Trigonal Ba2La2CoTe2O12 from first principles

The starting structure is a calculated one from the Open Quantum Materials Database.

How was it computed?
HSE06: hybrid DFT (our DFT code), gave the structure
r2SCAN: meta-GGA DFT (our DFT code), relaxed for itself

Computing times, on virtual CPUs of a shared AMD EPYC server
Method | k-points | One run
HSE06 (our DFT code) | 3×3×3 | 98 s on 2 CPUs
r2SCAN (our DFT code) | 4×4×4 | 1.9 min on 1 CPU
OFR2 (VASP) | 4×4×4 | not given
r2SCAN+rVV10 (our DFT code) | 4×4×4 | 67 s on 2 CPUs
B3PW91 (VASP) | 2×2×2 | not given
PBEsol+DMFT (w2dynamics) | 8×8×8 | not given
One run is the wall time to compute the 19-atom cell from scratch, at fixed geometry with those k-points, plus any analysis of its bands, orbitals and charges, which differs between methods. Semilocal runs correct the energies, forces and stresses of HSE06 (our DFT code) for a coarse k-mesh, and a single run's time leaves them out. DMFT's k-points and times are for primitive cells, which can have fewer atoms, and one run covers its bands and all the iterations of its loop.

Spin-orbit coupling is left out of the properties listed below, though the crystal holds Te. The HSE06 k-mesh is coarse, which can put its gap about 0.05 eV off. The spins were started parallel, and another order may lie lower.

What does the calculation predict?
Method | Band gap (eV) | Formation energy (eV/atom) | Spin moment per atom (μB) | Volume per atom (Å³)
HSE06 | 4.11 | −2.310 | 0.16 | 13.76
r2SCAN | 1.64 | −2.419 | 0.16 | 13.75

PBEsol in our DFT code disagrees on the band gap, giving 0.26 eV. All-electron PBEsol in the program Elk disagrees on the band gap, giving 0.29 eV. Dynamical mean-field theory (PBEsol+DMFT in w2dynamics; U = 8.1 eV and J = 0.88 eV on Co d; a static U of 8 eV on O p and 2 eV on Te p; no 4f states) describes the paramagnet at 600 K. Such results depend on U and J, and a gap is typically 0.6 eV off. The paramagnet is an insulator, whose states are 78% Co d just below the gap and 1% just above. It has a gap of about 3.3 eV and unscreened d moments of up to 2.9 μB.

What has been measured?
The measured lattice constant a is 5.693 Å at 295 K (Kojima et al., 2018), while HSE06 gives 5.712 Å. The measured lattice constant c is 27.517 Å at 5 K (Kojima et al., 2018), while HSE06 gives 27.758 Å. The measured ordered moment of Co is 0.63 μB at 2 K (Kojima et al., 2018; it includes the orbital moment), while HSE06 gives 2.71 μB. The measured saturation moment per atom is 0.1105 μB at 1 K (Kojima et al., 2018; it includes the orbital moment), while HSE06 gives 0.16 μB.

What is known of its stability?
At 0 K, PBEsol in our DFT code finds no imaginary vibration at the zone centre.

Where are the atoms?
The crystal is trigonal (R-3). Its primitive cell in POSCAR format:
Ba2La2CoTe2O12
1.0
-2.856 4.9467 0
2.856 4.9467 0
-2.856 -1.6489 -9.2525
O Co Te Ba La
12 1 2 2 2
Direct
0.6565 0.2224 0.6559
0.3435 0.7776 0.3441
0.121 0.3125 0.6559
0.879 0.6875 0.3441
0.5665 0.777 0.6559
0.4335 0.223 0.3441
0.1536 0.1732 0.8881
0.8464 0.8268 0.1119
0.6732 0.0417 0.8881
0.3268 0.9583 0.1119
0.2851 0.5613 0.8881
0.7149 0.4387 0.1119
0 0 0
0.5859 0.8281 0.2422
0.4141 0.1719 0.7578
0.8627 0.2745 0.4118
0.1373 0.7255 0.5882
0.7106 0.5789 0.8683
0.2894 0.4211 0.1317